Crystal record: SnMo2S5Te (P3m1)

This crystal was modelled from WMo2S5Te (P3m1; itself made from MoS2 by substitution) by replacing W by Sn.

We optimised the atoms and lattice with plane-wave rev-vdW-DF2 in VASP, keeping the symmetry. For comparison we relaxed it with vdW-DF2 (VASP).

Computing times, on virtual CPUs of a shared AMD EPYC server
Method | k-points | One run
rev-vdW-DF2 (VASP) | 11×11×2 | 2.4 min on 1 CPU
vdW-DF2 (VASP) | 11×11×2 | 5.3 min on 1 CPU
HSE06+D3(BJ) (VASP) | 10×10×2 | 19 min on 16 CPUs
One run is the wall time to compute the 9-atom cell from scratch, at fixed geometry with those k-points, plus any analysis of its bands, orbitals and charges, which differs between methods. HSE06+D3(BJ) (VASP) takes its exact exchange from every second k-point along each axis.

The formation energy's elemental references include the S8 molecule. vdW-DF2 is the second nonlocal van der Waals functional, made for molecules.

Formation energy (eV/atom): rev-vdW-DF2 gives −0.545, vdW-DF2 gives −0.448
Volume per atom (Å³): rev-vdW-DF2 gives 20.38, vdW-DF2 gives 23.14
Highest TO phonon at Γ (cm⁻¹): rev-vdW-DF2 gives 419

It has no band gap in rev-vdW-DF2.

At 0 K, rev-vdW-DF2 finds it unstable against strain.

Trigonal, P3m1 (No. 156), with a = 3.379 Å, c = 18.549 Å
S 1a (0, 0, 0.7590), 1c (2/3, 1/3, 0.9115), 1c (2/3, 1/3, 0.0893), 1b (1/3, 2/3, 0.2468), 1b (1/3, 2/3, 0.4089)
Mo 1c (2/3, 1/3, 0.3280), 1b (1/3, 2/3, 0.6805)
Te 1a (0, 0, 0.5778)
Sn 1a (0, 0, 0.0003)

Sn has 6 S at 2.55 to 2.56 Å.